Relaxed structures: LuAl3O6

One point defect at a time was put into LuAl3O6: Al vacancy (site 2 of 3); Lu vacancy. The perfect cell has 40 atoms. Its lattice was held, and the atoms relaxed.

A neutral Lu vacancy in LuAl3O6 (R3), 40-atom cell, spin-polarized, relaxed in r2SCAN (VASP):
{"group": "R3", "cell": {"a": 9.988, "c": 13.222}, "sites": [["Al", "3a", 0, 0, 0.1691], ["Al", "3a", 0, 0, 0.6444], ["Al", "3a", 0, 0, 0.8512], ["Al", "9b", 0.1623, 0.8256, 0.1852], ["Al", "9b", 0.1658, 0.8323, 0.4885], ["Al", "9b", 0.1697, 0.8256, 0.9767], ["Lu", "9b", 0.1652, 0.8281, 0.7106], ["O", "9b", 0.0079, 0.3373, 0.5765], ["O", "9b", 0.0143, 0.841, 0.5787], ["O", "9b", 0.046, 0.673, 0.0811], ["O", "9b", 0.0485, 0.1846, 0.08], ["O", "9b", 0.1292, 0.4498, 0.0832], ["O", "9b", 0.156, 0.0298, 0.7509], ["O", "9b", 0.1583, 0.671, 0.5766], ["O", "9b", 0.1714, 0.16, 0.2329]]}

A neutral Lu vacancy in LuAl3O6 (R3), 40-atom cell, spin-polarized, relaxed in PBE (VASP):
{"group": "R3", "cell": {"a": 10.086, "c": 13.39}, "sites": [["Al", "3a", 0, 0, 0.1702], ["Al", "3a", 0, 0, 0.6438], ["Al", "3a", 0, 0, 0.8513], ["Al", "9b", 0.0013, 0.5001, 0.1527], ["Al", "9b", 0.1644, 0.8262, 0.1846], ["Al", "9b", 0.1713, 0.8247, 0.9777], ["Lu", "9b", 0.1682, 0.8295, 0.7072], ["O", "9b", 0.0076, 0.3381, 0.5775], ["O", "9b", 0.0145, 0.8413, 0.5783], ["O", "9b", 0.0427, 0.6735, 0.0815], ["O", "9b", 0.0463, 0.1788, 0.0809], ["O", "9b", 0.1291, 0.4474, 0.0841], ["O", "9b", 0.1553, 0.0279, 0.7509], ["O", "9b", 0.1583, 0.6709, 0.5767], ["O", "9b", 0.1698, 0.1618, 0.2352]]}
